Tetragonal CaPd2In7 from first principles

The starting structure is a calculated one, made by putting other elements into a structure from the Materials Project or the Crystallography Open Database and relaxing it with the learned potential PET-OMat.

How was it computed?
Structure relaxed by r2SCAN in our DFT code. Relaxed separately: PBEsol (our DFT code) and the machine-learned potential PET-OMat-S.

Computing times, on virtual CPUs of a shared AMD EPYC server
Method | k-points | One run
r2SCAN (our DFT code) | 7×7×7 | 82 s on 1 CPU
r2SCAN (VASP) | 7×7×7 | not given
PBEsol (our DFT code) | 7×7×7 | 48 s on 1 CPU
r2SCAN+SOC (our DFT code) | 7×7×7 | 82 s on 2 CPUs
HSE06 (our DFT code) | 7×7×7 | 36 s on 16 CPUs
HSE12 (our DFT code) | 7×7×7 | 42 s on 16 CPUs
PET-OMat-S | n/a | under 1 s on 1 CPU
One run is the wall time to compute the 10-atom cell from scratch, at fixed geometry with those k-points, plus any analysis of its bands, orbitals and charges, which differs between methods.

The density of states is a broadened average over interpolated bands, and can be 20% or more from the value at the Fermi level itself.

Where are the atoms?
The crystal is tetragonal (I4/mmm). Its primitive cell in extended XYZ format, in Å:
10
Lattice="0 -4.635 0 -4.635 0 0 2.3175 -2.3175 -10.7896" pbc="T T T"
Ca 0 0 0
Pd -2.317 -2.317 -7.031
Pd 0 -4.635 -3.759
In -2.317 -2.317 0
In -2.317 -4.635 -5.395
In 0 -2.317 -5.395
In -2.317 -4.635 -8.496
In 0 -2.317 -2.293
In 0 -2.317 -8.496
In -2.317 -4.635 -2.293

What does the calculation predict?
Formation energy (eV/atom): r2SCAN gives −0.468, PBEsol gives −0.412, PET-OMat-S gives −0.386
Volume per atom (Å³): r2SCAN gives 23.18, PBEsol gives 22.63, PET-OMat-S gives 23.92
Bulk modulus (GPa): PBEsol gives 67, PET-OMat-S gives 54
Density of states at E_F (states/eV per atom): r2SCAN gives 0.34, PBEsol gives 0.35
Shear modulus (GPa): PBEsol gives 28, PET-OMat-S gives 23
Debye temperature from elasticity (K): PBEsol gives 225, PET-OMat-S gives 207
Highest phonon at Γ (cm⁻¹): PBEsol gives 203, PET-OMat-S gives 187

It has no band gap in r2SCAN. It has none in HSE06 or HSE12 either.

What is known of its stability?
At 0 K, PBEsol finds no imaginary vibration at the zone centre.